Relaxed structures: Ti2VC3

Films of Ti2VC3 with (100) faces were cut to different thicknesses. Each has the bulk's composition, and bare surfaces. Indices refer to the conventional cell of the ordered crystal (I4/mmm). On the cubic axes of the simpler crystal in which Ti and V aren't told apart, (100) is of the type {110}. The in-plane lattice was held at the bulk's, and all atoms relaxed.

The (100) surface of Ti2VC3 (I4/mmm), 4.5 Å film, relaxed in r2SCAN:
18
Lattice="12.7602 0 0 0 3.0195 0 0 0 15.9958" pbc="T T F"
C 0 1.51 6.529
C 4.37 1.51 6.456
C 8.39 1.51 6.456
Ti 2.114 1.51 6.589
Ti 10.646 1.51 6.589
V 6.38 1.51 6.703
V 0 0 7.998
C 2.106 0 7.998
Ti 4.27 0 7.998
C 6.38 0 7.998
Ti 8.49 0 7.998
C 10.654 0 7.998
V 6.38 1.51 9.293
Ti 2.114 1.51 9.406
Ti 10.646 1.51 9.406
C 0 1.51 9.466
C 4.37 1.51 9.54
C 8.39 1.51 9.54

The (100) surface of Ti2VC3 (I4/mmm), 4.5 Å film, relaxed in PBEsol:
18
Lattice="12.6713 0 0 0 2.9958 0 0 0 15.9958" pbc="T T F"
C 0 1.498 6.536
C 4.336 1.498 6.462
C 8.335 1.498 6.462
Ti 2.102 1.498 6.594
Ti 10.57 1.498 6.594
V 6.336 1.498 6.704
V 0 0 7.998
C 2.09 0 7.998
Ti 4.235 0 7.998
C 6.336 0 7.998
Ti 8.436 0 7.998
C 10.582 0 7.998
V 6.336 1.498 9.292
Ti 2.102 1.498 9.402
Ti 10.57 1.498 9.402
C 0 1.498 9.459
C 4.336 1.498 9.534
C 8.335 1.498 9.534

The (100) surface of Ti2VC3 (I4/mmm), 6.0 Å film, relaxed in r2SCAN:
24
Lattice="12.7602 0 0 0 3.0195 0 0 0 17.4938" pbc="T T F"
C 0 1.51 6.501
C 4.371 1.51 6.532
C 8.389 1.51 6.532
Ti 2.164 1.51 6.575
Ti 10.596 1.51 6.575
V 6.38 1.51 6.835
V 0 0 7.771
C 2.12 0 7.873
Ti 4.267 0 7.941
Ti 8.493 0 7.941
C 10.64 0 7.873
C 6.38 0 8.045
C 0 1.51 9.449
Ti 2.113 1.51 9.553
C 4.26 1.51 9.621
C 8.5 1.51 9.621
Ti 10.647 1.51 9.553
V 6.38 1.51 9.723
V 0 0 10.659
Ti 4.216 0 10.919
Ti 8.544 0 10.919
C 2.009 0 10.962
C 6.38 0 10.992
C 10.752 0 10.962

The (100) surface of Ti2VC3 (I4/mmm), 6.0 Å film, relaxed in PBEsol:
24
Lattice="12.6713 0 0 0 2.9958 0 0 0 17.4938" pbc="T T F"
C 0 1.498 6.521
C 4.337 1.498 6.534
C 8.335 1.498 6.534
Ti 2.13 1.498 6.591
Ti 10.542 1.498 6.591
V 6.336 1.498 6.832
V 0 0 7.831
C 2.1 0 7.902
C 10.571 0 7.902
Ti 4.233 0 7.953
Ti 8.438 0 7.953
C 6.336 0 8.057
C 0 1.498 9.437
Ti 2.103 1.498 9.541
Ti 10.569 1.498 9.541
C 4.236 1.498 9.592
C 8.436 1.498 9.592
V 6.336 1.498 9.663
V 0 0 10.662
Ti 4.206 0 10.903
Ti 8.465 0 10.903
C 1.999 0 10.959
C 6.336 0 10.972
C 10.672 0 10.959

The (100) surface of Ti2VC3 (I4/mmm), 7.5 Å film, relaxed in r2SCAN:
30
Lattice="12.7602 0 0 0 3.0195 0 0 0 18.9917" pbc="T T F"
C 4.374 1.51 6.448
C 8.386 1.51 6.448
C 0 1.51 6.552
Ti 2.124 1.51 6.587
Ti 10.636 1.51 6.587
V 6.38 1.51 6.754
V 0 0 7.922
C 2.105 0 7.919
C 10.655 0 7.919
Ti 4.263 0 7.961
C 6.38 0 7.997
Ti 8.497 0 7.961
C 0 1.51 9.496
Ti 2.093 1.51 9.496
C 4.286 1.51 9.496
V 6.38 1.51 9.496
C 8.474 1.51 9.496
Ti 10.667 1.51 9.496
Ti 4.263 0 11.03
C 6.38 0 10.995
Ti 8.497 0 11.03
V 0 0 11.07
C 2.105 0 11.073
C 10.655 0 11.073
V 6.38 1.51 12.237
C 0 1.51 12.44
Ti 2.124 1.51 12.405
Ti 10.636 1.51 12.405
C 4.374 1.51 12.544
C 8.386 1.51 12.544

The (100) surface of Ti2VC3 (I4/mmm), 7.5 Å film, relaxed in PBEsol:
30
Lattice="12.6713 0 0 0 2.9958 0 0 0 18.9917" pbc="T T F"
C 4.34 1.498 6.467
C 8.331 1.498 6.467
C 0 1.498 6.571
Ti 2.103 1.498 6.604
Ti 10.568 1.498 6.604
V 6.336 1.498 6.767
C 2.09 0 7.939
C 10.581 0 7.939
V 0 0 7.959
Ti 4.229 0 7.975
C 6.336 0 8.014
Ti 8.443 0 7.975
C 0 1.498 9.496
Ti 2.086 1.498 9.496
C 4.254 1.498 9.496
V 6.336 1.498 9.496
C 8.417 1.498 9.496
Ti 10.586 1.498 9.496
V 0 0 11.033
Ti 4.229 0 11.017
C 6.336 0 10.977
Ti 8.443 0 11.017
C 2.09 0 11.053
C 10.581 0 11.053
V 6.336 1.498 12.225
C 0 1.498 12.42
Ti 2.103 1.498 12.387
Ti 10.568 1.498 12.387
C 4.34 1.498 12.524
C 8.331 1.498 12.524

The (100) surface of Ti2VC3 (I4/mmm), 9.0 Å film, relaxed in r2SCAN:
36
Lattice="12.7602 0 0 0 3.0195 0 0 0 20.4896" pbc="T T F"
C 0 1.51 6.526
C 4.374 1.51 6.46
C 8.386 1.51 6.46
Ti 2.118 1.51 6.574
Ti 10.643 1.51 6.574
V 6.38 1.51 6.765
V 0 0 7.921
C 2.108 0 7.899
Ti 4.268 0 7.946
Ti 8.492 0 7.946
C 10.652 0 7.899
C 6.38 0 8.005
C 0 1.51 9.48
Ti 2.116 1.51 9.512
C 4.288 1.51 9.51
C 8.472 1.51 9.51
Ti 10.644 1.51 9.512
V 6.38 1.51 9.576
V 0 0 10.914
C 2.092 0 10.98
Ti 4.264 0 10.977
C 6.38 0 11.01
Ti 8.496 0 10.977
C 10.668 0 10.98
C 0 1.51 12.484
Ti 2.112 1.51 12.544
Ti 10.648 1.51 12.544
C 4.272 1.51 12.591
V 6.38 1.51 12.568
C 8.489 1.51 12.591
V 0 0 13.724
Ti 4.262 0 13.916
Ti 8.498 0 13.916
C 2.006 0 14.029
C 6.38 0 13.964
C 10.754 0 14.029

The (100) surface of Ti2VC3 (I4/mmm), 9.0 Å film, relaxed in PBEsol:
36
Lattice="12.6713 0 0 0 2.9958 0 0 0 20.4896" pbc="T T F"
C 4.343 1.498 6.469
C 8.329 1.498 6.469
C 0 1.498 6.552
Ti 2.095 1.498 6.596
Ti 10.577 1.498 6.596
V 6.336 1.498 6.781
C 2.09 0 7.931
C 10.581 0 7.931
V 0 0 7.971
Ti 4.233 0 7.973
C 6.336 0 8.029
Ti 8.439 0 7.973
C 0 1.498 9.484
Ti 2.103 1.498 9.511
C 4.258 1.498 9.501
C 8.413 1.498 9.501
Ti 10.568 1.498 9.511
V 6.336 1.498 9.564
V 0 0 10.926
C 2.078 0 10.988
Ti 4.232 0 10.978
C 6.336 0 11.005
Ti 8.439 0 10.978
C 10.594 0 10.988
C 0 1.498 12.46
Ti 2.103 1.498 12.516
V 6.336 1.498 12.518
Ti 10.568 1.498 12.516
C 4.246 1.498 12.559
C 8.426 1.498 12.559
V 0 0 13.709
Ti 4.241 0 13.894
C 6.336 0 13.937
Ti 8.43 0 13.894
C 1.993 0 14.021
C 10.678 0 14.021
